Computed properties of In2Ge (C2/m)

This crystal was derived from In2Sn (C2/m) by replacing Sn by Ge.

Method
The geometry is from PBEsol (our DFT code, 420 eV cutoff) under symmetry constraints.

Computing times, on virtual CPUs of a shared Intel Xeon server
Method | k-points | One run
PBEsol (our DFT code) | 9×9×6 | 98 s on 1 CPU
HSEsol (our DFT code) | 7×7×5 | 84 s on 4 CPUs
One run is the wall time to compute the 6-atom cell from scratch, at fixed geometry with those k-points, plus any analysis of its bands, orbitals and charges, which differs between methods.

The cell's proportions changed by 41% as it relaxed. The density of states is a broadened average over interpolated bands, and can be 20% or more from the value at the Fermi level itself.

Structure
Monoclinic, C2/m (No. 12), with a = 11.394 Å, b = 3.725 Å, c = 7.224 Å, β = 113.1°
In 4i (0.0170, 0, 0.727), 4i (0.6668, 0, 0.107)
Ge 4i (0.3146, 0, 0.450)

Stability
At 0 K, PBEsol finds almost no stiffness against one strain, though local-orbital PBEsol in the program SIESTA finds no imaginary vibration at the zone centre. In PBEsol it is unstable against its elements.

Properties
Formation energy (eV/atom): PBEsol gives 0.093
Volume per atom (Å³): PBEsol gives 23.50
Density of states at E_F (states/eV per atom): PBEsol gives 0.41
Highest phonon at Γ (cm⁻¹): PBEsol gives 160

It has no band gap in PBEsol, and the states at the Fermi level are mainly In p and Ge p. It has none in HSEsol either. SOGGA11 in the program VASP has no result, as it relaxes the crystal to another structure. r2SCAN in our DFT code has no result, as it relaxes the crystal to another structure.